Orthorhombic WPt2Co from first principles

This crystal was modelled from WRh2Co (Ama2) by replacing Rh by Pt.

How was it computed?
The geometry is from r2SCAN (our DFT code, 500 eV cutoff) under symmetry constraints. Single-point runs followed with the hybrid HSE06 (our DFT code). Values from PBEsol (our DFT code) follow a separate relaxation.

Computing times, on virtual CPUs of a shared AMD EPYC server
Method | k-points | One run
r2SCAN (our DFT code) | 9×8×8 | 2.4 min on 2 CPUs
r2SCAN (VASP) | 9×8×8 | not given
PBEsol (our DFT code) | 9×8×8 | 3.3 min on 1 CPU
r2SCAN+rVV10 (our DFT code) | 9×8×8 | 1.7 min on 2 CPUs
HSE06 (our DFT code) | 9×8×8 | 1.8 min on 16 CPUs
HISS (our DFT code) | 9×8×8 | 2 min on 16 CPUs
PBEsol+DMFT (w2dynamics) | 8×8×8 | not given
One run is the wall time to compute the 8-atom cell from scratch, at fixed geometry with those k-points, plus any analysis of its bands, orbitals and charges, which differs between methods. DMFT's k-points and times are for primitive cells, which can have fewer atoms, and one run covers its bands and all the iterations of its loop.

r2SCAN tends to overstate a metal's moments. HSE06 tends to make a metal's bands too wide and its moments too large, so a GGA is often nearer to measurement. The density of states is a broadened average over interpolated bands, and can be 20% or more from the value at the Fermi level itself. Bulk WPt2Co (WPt2Co) was computed with parallel spins. At its relaxed geometry under PBEsol, one antiparallel start ends within 15 meV per magnetic atom, so the true order is left open. That test may not hold for r2SCAN, which finds much larger moments.

What does the calculation predict?
Property | r2SCAN | HSE06 | PBEsol
Formation energy (eV/atom) | −0.122 | n/a | −0.169
Spin moment per atom (μB) | 0.36 | 0.48 | 0.15
Volume per atom (Å³) | 14.26 | n/a | 13.94
Density of states within 0.4 eV of E_F (states/eV per atom) | 0.65 | 0.45 | 0.80

It has no band gap in r2SCAN, and the states at the Fermi level are mainly W d, Pt d and Co d. It has none in HSE06 or HISS either. Dynamical mean-field theory (PBEsol+DMFT in w2dynamics; U = 7.3 eV and J = 0.88 eV on Co d) describes the paramagnet at 600 K. Such results depend on U and J. The paramagnet is a Fermi liquid. It has a mass enhancement of 1.5 and no large unscreened d moment.

What is known of its stability?
At 0 K, the machine-learned potential SevenNet-0 finds no imaginary vibration in a supercell of 64 atoms.

Where are the atoms?
The crystal is orthorhombic (Ama2). Its primitive cell in POSCAR format:
WPt2Co
1.0
4.4548 0 0
0 4.6886 2.7317
0 -4.6886 2.7317
Co Pt W
2 4 2
Direct
0.25 0.6899 0.842
0.75 0.842 0.6899
0.25 0.6843 0.3517
0.75 0.3517 0.6843
0.25 0.1621 0.336
0.75 0.336 0.1621
0.25 0.1676 0.8412
0.75 0.8412 0.1676